TaSiP (P4/nmm)

This crystal was built from TaSiAs (P4/nmm) by replacing As by P.

We optimised the atoms and lattice with plane-wave r2SCAN in our DFT code, keeping the symmetry. For comparison we relaxed it with PBEsol (our DFT code).

Computing times, on virtual CPUs of a shared Intel Xeon server
Method | k-points | One run
r2SCAN (our DFT code) | 10×10×5 | 45 s on 1 CPU
PBEsol (our DFT code) | 10×10×5 | 31 s on 1 CPU
TASK (VASP) | 10×10×5 | not given
r2SCAN+SOC (our DFT code) | 10×10×5 | 1.9 min on 1 CPU
HSE06 (our DFT code) | 8×8×4 | 81 s on 2 CPUs
HSEsol (our DFT code) | 8×8×4 | 93 s on 2 CPUs
One run is the wall time to compute the 6-atom cell from scratch, at fixed geometry with those k-points, plus any analysis of its bands, orbitals and charges, which differs between methods.

The formation energy's elemental references include orthorhombic P. The plasma energy is the unscreened one, from the bands' slopes on the Fermi surface, which was sampled on a fine grid of its own, and not on the k-mesh. It is not the plasmon's energy, which is shifted by transitions between bands. Among metals that have been measured, Drude fits to optical data mostly come within 10% of such values for simple and noble metals. They are up to about 40% lower for transition metals and their compounds, and lower still for strongly correlated ones. The mean over directions is a root mean square. Spin-orbit coupling can matter with Ta: in tests on metals with 5d elements, it lowered the plasma energy by 5% typically and 17% at most. The resistivity is only the part that phonons cause in a perfect, ordered crystal, by the Boltzmann equation with harmonic phonons and no thermal expansion. In tests, half of 74 compounds measured 1.1 to 2 times r2SCAN's value, or 1.2 to 2.1 times PBEsol's, in part from their defects. A quarter measured more, carbides often several times as much, and a few about a third less than was computed. Spin-orbit coupling is left out, and can matter with Ta: in tests with Ta, W, Re, Ir and Pt, leaving it out put the resistivity 4 to 36% low. The mean over directions is the inverse of the mean conductivity, and is near a polycrystal's value.

{"space_group": "P4/nmm (No. 129, origin choice 1)", "abc_angstrom": [3.425, 3.425, 7.714], "angles": [90, 90, 90], "sites": [["Si", "2a", 0, 0, 0], ["P", "2c", 0, 0.5, 0.3929], ["Ta", "2c", 0.5, 0, 0.2649]]}

Method | Formation energy (eV/atom) | Volume per atom (Å³) | Resistivity from phonons at 300 K (mean over directions), in μΩ cm | Drude plasma energy (mean over directions), in eV
r2SCAN | −0.657 | 15.08 | 43.1 | 2.61
PBEsol | −0.720 | 14.81 | 38.8 | 2.67

It has no band gap in r2SCAN, and the states at the Fermi level are mainly Ta d. It has none in HSE06 or HSEsol either.

At 0 K, r2SCAN finds no imaginary vibration in a supercell of 192 atoms.